Relaxed structures: NaBaBO3

One point defect at a time was put into NaBaBO3: Na vacancy (site 2 of 2); Ba vacancy. The perfect cell has 48 atoms. Its lattice was held, and the atoms relaxed.

NaBaBO3 (C2/m), relaxed in r2SCAN:
{"group": "C2/m", "cell": {"a": 9.569, "b": 5.561, "c": 6.154, "beta": 99.02}, "sites": [["B", "4i", 0.168, 0.5, 0.2514], ["Ba", "4i", 0.1664, 0.5, 0.7428], ["Na", "2a", 0, 0, 0], ["Na", "2c", 0, 0, 0.5], ["O", "4i", 0.2016, 0, 0.82], ["O", "8j", 0.1024, 0.2857, 0.2896]]}

NaBaBO3 (C2/m), relaxed in PBEsol:
{"group": "C2/m", "cell": {"a": 9.512, "b": 5.532, "c": 6.144, "beta": 99.62}, "sites": [["B", "4i", 0.1675, 0.5, 0.2515], ["Ba", "4i", 0.1669, 0.5, 0.7412], ["Na", "2a", 0, 0, 0], ["Na", "2c", 0, 0, 0.5], ["O", "4i", 0.2029, 0, 0.825], ["O", "8j", 0.1025, 0.2842, 0.2928]]}

NaBaBO3 (C2/m), relaxed in r2SCAN+D3(BJ)-ATM:
{"group": "C2/m", "cell": {"a": 9.542, "b": 5.545, "c": 6.119, "beta": 99.09}, "sites": [["B", "4i", 0.1684, 0.5, 0.2515], ["Ba", "4i", 0.166, 0.5, 0.7431], ["Na", "2a", 0, 0, 0], ["Na", "2c", 0, 0, 0.5], ["O", "4i", 0.2007, 0, 0.8192], ["O", "8j", 0.1025, 0.2853, 0.2893]]}

A neutral Na vacancy (site 2 of 2) in NaBaBO3 (C2/m), 48-atom cell, relaxed in r2SCAN:
{"group": "C2/m", "cell": {"a": 12.307, "b": 11.122, "c": 9.569, "beta": 99.02}, "sites": [["B", "4i", 0.1257, 0.5, 0.3288], ["B", "4i", 0.1271, 0, 0.3377], ["B", "8j", 0.1283, 0.2541, 0.8294], ["Ba", "4i", 0.1168, 0.5, 0.6635], ["Ba", "4i", 0.1202, 0, 0.6732], ["Ba", "8j", 0.119, 0.2429, 0.1617], ["Na", "2b", 0, 0.5, 0], ["Na", "4f", 0.25, 0.25, 0.5], ["Na", "4h", 0, 0.2501, 0.5], ["Na", "4i", 0.2479, 0, 0.0035], ["O", "4i", 0.1593, 0.5, 0.1984], ["O", "4i", 0.1738, 0, 0.2163], ["O", "8j", 0.0982, 0.3582, 0.892], ["O", "8j", 0.1016, 0.107, 0.3989], ["O", "8j", 0.1074, 0.3931, 0.3953], ["O", "8j", 0.1245, 0.1474, 0.9005], ["O", "8j", 0.1598, 0.2552, 0.6969]]}

A neutral Na vacancy (site 2 of 2) in NaBaBO3 (C2/m), 48-atom cell, relaxed in PBEsol:
{"group": "C2/m", "cell": {"a": 12.288, "b": 11.063, "c": 9.512, "beta": 99.62}, "sites": [["B", "4i", 0.1258, 0.5, 0.3295], ["B", "4i", 0.1271, 0, 0.3384], ["B", "8j", 0.128, 0.2539, 0.8307], ["Ba", "4i", 0.1159, 0.5, 0.6645], ["Ba", "4i", 0.119, 0, 0.6739], ["Ba", "8j", 0.1177, 0.2416, 0.1625], ["Na", "2b", 0, 0.5, 0], ["Na", "4f", 0.25, 0.25, 0.5], ["Na", "4h", 0, 0.2502, 0.5], ["Na", "4i", 0.2471, 0, 0.0032], ["O", "4i", 0.1624, 0.5, 0.2002], ["O", "4i", 0.1767, 0, 0.2186], ["O", "8j", 0.0984, 0.3592, 0.8932], ["O", "8j", 0.1, 0.1077, 0.3988], ["O", "8j", 0.1056, 0.3923, 0.3953], ["O", "8j", 0.1193, 0.1461, 0.9004], ["O", "8j", 0.1629, 0.255, 0.6992]]}

A neutral Na vacancy (site 2 of 2) in NaBaBO3 (C2/m), 48-atom cell, relaxed in r2SCAN+D3(BJ)-ATM:
{"group": "C2/m", "cell": {"a": 12.237, "b": 11.089, "c": 9.542, "beta": 99.09}, "sites": [["B", "4i", 0.1258, 0.5, 0.3283], ["B", "4i", 0.1272, 0, 0.3375], ["B", "8j", 0.1283, 0.2541, 0.8292], ["Ba", "4i", 0.1166, 0.5, 0.6629], ["Ba", "4i", 0.1204, 0, 0.673], ["Ba", "8j", 0.119, 0.243, 0.1614], ["Na", "2b", 0, 0.5, 0], ["Na", "4f", 0.25, 0.25, 0.5], ["Na", "4h", 0, 0.2502, 0.5], ["Na", "4i", 0.2484, 0, 0.0037], ["O", "4i", 0.159, 0.5, 0.1974], ["O", "4i", 0.1739, 0, 0.2156], ["O", "8j", 0.0985, 0.3586, 0.892], ["O", "8j", 0.1018, 0.1072, 0.399], ["O", "8j", 0.1077, 0.3928, 0.3952], ["O", "8j", 0.1246, 0.1473, 0.9005], ["O", "8j", 0.1596, 0.2551, 0.6962]]}

A neutral Ba vacancy in NaBaBO3 (C2/m), 48-atom cell, spin-polarized, relaxed in r2SCAN:
47
Lattice="-0.9584 5.5609 6.0785 -0.9584 -5.5609 6.0785 9.5695 0 -0.0098" pbc="T T T"
Na 0.266 0 0.118
O 7.54 0 1.068
B 6.245 0 1.543
O 5.604 -1.183 1.808
O 5.604 1.183 1.808
Na 4.176 -2.632 2.983
Na -0.399 0 3.027
Na 4.176 2.632 2.983
O 7.911 -1.587 4.316
O 7.911 1.587 4.316
Ba 0.889 -2.795 4.512
B 7.244 -2.777 4.537
Ba 5.612 0 4.487
Ba 0.889 2.795 4.512
B 7.244 2.777 4.537
O 3.136 -1.198 4.556
B 2.458 0 4.607
O 3.136 1.198 4.556
O 1.098 0 4.895
O 5.94 -2.784 4.998
O 5.94 2.784 4.998
Na 8.59 0 6.014
Na 3.788 -2.913 6.099
Na 3.788 2.913 6.099
O 1.683 -2.692 7.166
O 6.485 0 7.153
O 1.683 2.692 7.166
B 0.385 -2.731 7.589
Ba 6.742 -2.724 7.628
Ba 2.068 0 7.597
B 5.179 0 7.612
B 0.385 2.731 7.589
Ba 6.742 2.724 7.628
O -0.284 -3.892 7.85
O -0.306 -1.552 7.781
O -0.306 1.552 7.781
O -0.284 3.892 7.85
O 4.522 -1.193 7.867
O 4.522 1.193 7.867
Na 8.115 0 9.107
O 6.949 -1.602 10.342
O 2.176 -1.19 10.349
O 2.176 1.19 10.349
O 6.949 1.602 10.342
B 1.49 0 10.565
Ba 4.723 0 10.585
O 0.146 0 10.82

A neutral Ba vacancy in NaBaBO3 (C2/m), 48-atom cell, spin-polarized, relaxed in PBEsol:
47
Lattice="-0.9863 5.5317 6.0641 -0.9863 -5.5317 6.0641 9.5122 0 -0.0628" pbc="T T T"
Na 0.297 0 0.148
O 7.489 0 0.986
B 6.205 0 1.508
O 5.574 -1.188 1.799
O 5.574 1.188 1.799
Na 4.124 -2.612 2.933
Na 4.124 2.612 2.933
Na -0.42 0 3.021
O 7.844 -1.57 4.249
O 7.844 1.57 4.249
Ba 5.559 0 4.425
Ba 0.864 -2.777 4.473
B 7.178 -2.761 4.485
O 3.104 -1.201 4.516
O 3.104 1.201 4.516
Ba 0.864 2.777 4.473
B 7.178 2.761 4.485
B 2.425 0 4.584
O 1.067 0 4.892
O 5.883 -2.77 4.976
O 5.883 2.77 4.976
Na 8.504 0 5.956
Na 3.733 -2.903 6.061
Na 3.733 2.903 6.061
O 1.615 -2.663 7.086
O 6.391 0 7.062
O 1.615 2.663 7.086
B 0.328 -2.705 7.561
Ba 6.656 -2.715 7.575
Ba 2.001 0 7.559
B 5.096 0 7.559
B 0.328 2.705 7.561
Ba 6.656 2.715 7.575
O -0.358 -1.522 7.778
O 4.444 -1.194 7.838
O 4.444 1.194 7.838
O -0.358 1.522 7.778
O -0.334 -3.866 7.864
O -0.334 3.866 7.864
Na 8.014 0 9.033
O 6.853 -1.588 10.254
O 2.112 -1.191 10.28
O 2.112 1.191 10.28
O 6.853 1.588 10.254
B 1.428 0 10.509
Ba 4.652 0 10.516
O 0.09 0 10.803

A neutral Ba vacancy in NaBaBO3 (C2/m), 48-atom cell, spin-polarized, relaxed in r2SCAN+D3(BJ)-ATM:
47
Lattice="-0.9582 5.5446 6.0431 -0.9582 -5.5446 6.0431 9.5424 0 -0.0138" pbc="T T T"
Na 0.253 0 0.109
O 7.522 0 1.063
B 6.223 0 1.528
O 5.58 -1.182 1.787
O 5.58 1.182 1.787
Na 4.167 -2.626 2.967
Na -0.402 0 3.008
Na 4.167 2.626 2.967
O 7.884 -1.581 4.281
O 7.884 1.581 4.281
Ba 0.881 -2.789 4.489
B 7.217 -2.769 4.507
O 3.122 -1.197 4.524
Ba 5.589 0 4.456
O 3.122 1.197 4.524
Ba 0.881 2.789 4.489
B 7.217 2.769 4.507
B 2.445 0 4.574
O 1.086 0 4.865
O 5.912 -2.775 4.959
O 5.912 2.775 4.959
Na 8.562 0 5.975
Na 3.775 -2.904 6.064
Na 3.775 2.904 6.064
O 1.686 -2.69 7.129
O 6.475 0 7.11
O 1.686 2.69 7.129
B 0.387 -2.726 7.547
B 0.387 2.726 7.547
Ba 6.725 -2.722 7.578
Ba 2.061 0 7.551
B 5.168 0 7.565
Ba 6.725 2.722 7.578
O -0.304 -1.548 7.737
O -0.304 1.548 7.737
O -0.283 -3.887 7.803
O 4.51 -1.192 7.817
O 4.51 1.192 7.817
O -0.283 3.887 7.803
Na 8.086 0 9.047
O 6.926 -1.593 10.29
O 2.166 -1.188 10.289
O 2.166 1.188 10.289
O 6.926 1.593 10.29
B 1.482 0 10.508
Ba 4.699 0 10.522
O 0.139 0 10.765
